Relaxed structures: Bi2Te2Se

In a sheet of Bi2Te2Se, a fraction x of the Te atoms was replaced by S. Every composition used one cell of 15 atoms with 6 of these sites, and the atoms and the in-plane lattice relaxed.

A sheet of Bi6Te5SSe3, relaxed in PBE (GPAW):
15
Lattice="0 7.4484 0 -6.4505 -3.7242 0 0 0 20.2924" pbc="T T F"
Te -2.224 -1.284 6.507
Te -4.227 2.44 6.507
Te 0 2.568 6.507
Bi -4.374 -2.525 8.291
Bi -2.077 1.199 8.291
Bi 0 5.05 8.291
Te -4.3 0 10.28
S 0 0 10.317
Te -2.15 3.724 10.28
Bi -2.082 -1.202 12.299
Bi 0 2.404 12.299
Bi -4.369 2.522 12.299
Se -4.235 -2.445 13.785
Se -2.216 1.279 13.785
Se 0 4.89 13.785

A sheet of Bi2TeSSe, relaxed in PBE (GPAW):
15
Lattice="0.003 7.3113 0 -6.3303 -3.6582 0 0 0 20.1459" pbc="T T F"
Te -4.132 2.386 6.309
S -6.321 -1.133 6.749
S -2.179 6.041 6.749
Bi -4.259 -2.413 8.091
Bi -1.995 1.152 8.129
Bi -0.04 4.895 8.091
Te -4.221 0.042 10.142
Te -2.147 3.635 10.142
S -6.316 3.646 10.207
Bi -2.037 -1.175 12.19
Bi -0.001 2.352 12.19
Bi -4.3 2.482 12.209
Se -4.165 -2.384 13.735
Se -2.16 1.247 13.732
Se -0.018 4.799 13.735

A sheet of Bi6TeS5Se3, relaxed in PBE (GPAW):
15
Lattice="0 7.1437 0 -6.1866 -3.5719 0 0 0 19.853" pbc="T T F"
Te -4.124 2.381 6.299
S -2.062 -1.191 6.757
S 0 2.381 6.757
Bi -4.124 -2.338 8.162
Bi -2.025 1.169 8.162
Bi -0.037 4.741 8.162
S -4.124 0.041 10.002
S -6.151 3.551 10.002
S -2.098 3.551 10.002
Bi -2.062 -1.191 11.847
Bi -4.124 2.381 11.836
Bi 0 2.381 11.847
Se -4.124 -2.364 13.437
Se -2.048 1.182 13.437
Se -0.015 4.754 13.437

A sheet of Bi2S2Se, relaxed in PBE (GPAW):
15
Lattice="0 7.0826 0 -6.1337 -3.5413 0 0 0 19.7798" pbc="T T F"
S -2.045 -1.18 6.658
S -4.089 2.361 6.658
S 0 2.361 6.658
Bi -4.089 -2.361 8.071
Bi -2.045 1.18 8.071
Bi 0 4.722 8.071
S -4.089 0 9.937
S 0 0 9.937
S -2.045 3.541 9.937
Bi -2.045 -1.18 11.791
Bi -4.089 2.361 11.791
Bi 0 2.361 11.791
Se -4.089 -2.361 13.405
Se -2.045 1.18 13.405
Se 0 4.722 13.405
